Crystal record: RbRuS2 (C2/c)

The starting structure is a calculated one, made by putting other elements into a structure from the Materials Project or the Crystallography Open Database and relaxing it with the learned potential PET-OMat.

We optimised the atoms and lattice with plane-wave r2SCAN in VASP, keeping the symmetry. We then ran LAK (VASP) on the result. For comparison we relaxed it with PBEsol (VASP) and the machine-learned potential PET-OMat-S.

Computing times, on virtual CPUs of a shared AMD EPYC server
Method | k-points | One run
r2SCAN (VASP) | 7×7×8 | not given
r2SCAN (GPAW) | 7×7×8 | 8.9 min on 8 CPUs
PBEsol (VASP) | 7×7×8 | not given
TM (VASP) | 7×7×8 | not given
LAK (VASP) | 7×7×8 | not given
PET-OMat-S | n/a | under 1 s on 1 CPU
PBEsol+DMFT (w2dynamics) | 6×6×6 | not given
One run is the wall time to compute the 8-atom cell from scratch, at fixed geometry with those k-points, plus any analysis of its bands, orbitals and charges, which differs between methods. DMFT's k-points and times are for primitive cells, which can have fewer atoms, and one run covers its bands and all the iterations of its loop.

The formation energy's elemental references include the S8 molecule. The density of states is a broadened average over interpolated bands, and can be 20% or more from the value at the Fermi level itself. A review of the runs doubts the density of states, as the average over energy may be far from the value at the Fermi level itself, and can even change the other way.

The crystal is monoclinic (C2/c). Its primitive cell in POSCAR format:
RbRuS2
1.0
3.5923 -5.7776 -0.0323
3.5923 5.7776 -0.0323
-2.0387 0 5.071
S Rb Ru
4 2 2
Direct
0.8005 0.5852 0.0971
0.1995 0.4148 0.9029
0.4148 0.1995 0.4029
0.5852 0.8005 0.5971
0.8555 0.1445 0.25
0.1445 0.8555 0.75
0.5006 0.4994 0.25
0.4994 0.5006 0.75

Method | Formation energy (eV/atom) | Volume per atom (Å³) | Bulk modulus (GPa) | Density of states at E_F (states/eV per atom)
r2SCAN | −0.806 | 26.22 | n/a | 0.78
PBEsol | −0.679 | 25.00 | n/a | 0.67
PET-OMat-S | −0.674 | 27.52 | 22 | n/a
LAK | n/a | n/a | n/a | 0.92

It has no band gap in r2SCAN, and the states at the Fermi level are mainly Ru d and S p. The hybrid HSE06 in the program VASP has no result, as it failed a test of convergence. Dynamical mean-field theory (PBEsol+DMFT in w2dynamics; U = 4.7 eV and J = 0.62 eV on Ru d; a static U of 3 eV on S p) describes the paramagnet at 600 K. Such results depend on U and J, and some true Mott insulators stay metals. The paramagnet is a Fermi liquid. It has a mass enhancement of 1.2 and no large unscreened d moment.

At 0 K, PET-OMat-S finds no imaginary vibration in a supercell of 64 atoms.